Crystal record: CdSn3TeSSe2 (Amm2)

This crystal was derived from CdZn3S2Se2 (Amm2; itself made from CdZn3Se4 by substitution) by replacing 50% of the S by Te in an ordered pattern, then replacing Zn by Sn.

We optimised the atoms and lattice with plane-wave r2SCAN in our DFT code, keeping the symmetry. For comparison we relaxed it with PBEsol (our DFT code) and the machine-learned potential SevenNet-0.

Computing times, on virtual CPUs of a shared AMD EPYC server
Method | k-points | One run
r2SCAN (our DFT code) | 9×6×6 | 3.2 min on 1 CPU
PBEsol (our DFT code) | 9×6×6 | 1.9 min on 1 CPU
r2SCAN+rVV10+SOC (our DFT code) | 9×6×6 | 2.4 min on 4 CPUs
MGGAC (VASP) | 9×6×6 | not given
HISS+SOC (our DFT code) | 5×3×3 | 4.9 min on 6 CPUs
HSE06 (VASP) | 8×6×6 | not given
SevenNet-0 | n/a | under 1 s on 1 CPU
One run is the wall time to compute the 8-atom cell from scratch, at fixed geometry with those k-points, plus any analysis of its bands, orbitals and charges, which differs between methods. HSE06 (VASP) takes its exact exchange from every second k-point along each axis.

The cell's proportions changed by 94% as it relaxed. The formation energy's elemental references include the S8 molecule. The density of states is a broadened average over interpolated bands, and can be 20% or more from the value at the Fermi level itself.

The crystal is orthorhombic (Amm2). Its primitive cell in fractional coordinates:
a, b, c = 5.894, 6.174, 6.174 Å; α, β, γ = 86.66°, 90°, 90°
Te 0.5 0.4215 0.4215
S 0.5 0.8977 0.8977
Sn 0 0.9534 0.9534
Sn 0.5 0.9316 0.4672
Sn 0.5 0.4672 0.9316
Se 0 0.4091 0.9314
Se 0 0.9314 0.4091
Cd 0 0.4881 0.4881

Method | Formation energy (eV/atom) | Volume per atom (Å³) | Density of states at E_F (states/eV per atom) | Highest phonon at Γ (cm⁻¹)
r2SCAN | −0.404 | 28.03 | 0.08 | 196
PBEsol | −0.383 | 26.38 | 0.12 | 161
SevenNet-0 | −0.397 | 28.38 | n/a | 160

It has no band gap in r2SCAN. It has none in HSE06 either.

At 0 K, r2SCAN finds it unstable, with imaginary vibration at the zone centre (down to 70i cm⁻¹), though PBEsol finds no imaginary vibration at the zone centre.